Relaxed structures: TiSi

Biaxial strain was applied to TiSi in the (001) plane. Positive strain is tensile. The atoms and the rest of the lattice relaxed, so that the only stress is the imposed one.

TiSi (Cmmm), +4.5% biaxial strain in the (001) plane, relaxed in PBE:
{"group": "Cmmm", "cell": {"a": 3.807, "b": 4.418, "c": 3.659}, "sites": [["Si", "2d", 0, 0, 0.5], ["Ti", "2b", 0, 0.5, 0]]}

TiSi (Cmmm), +4.5% biaxial strain in the (001) plane, other dimensions held, relaxed in PBE:
{"group": "Cmmm", "cell": {"a": 3.807, "b": 4.418, "c": 3.801}, "sites": [["Si", "2d", 0, 0, 0.5], ["Ti", "2b", 0, 0.5, 0]]}
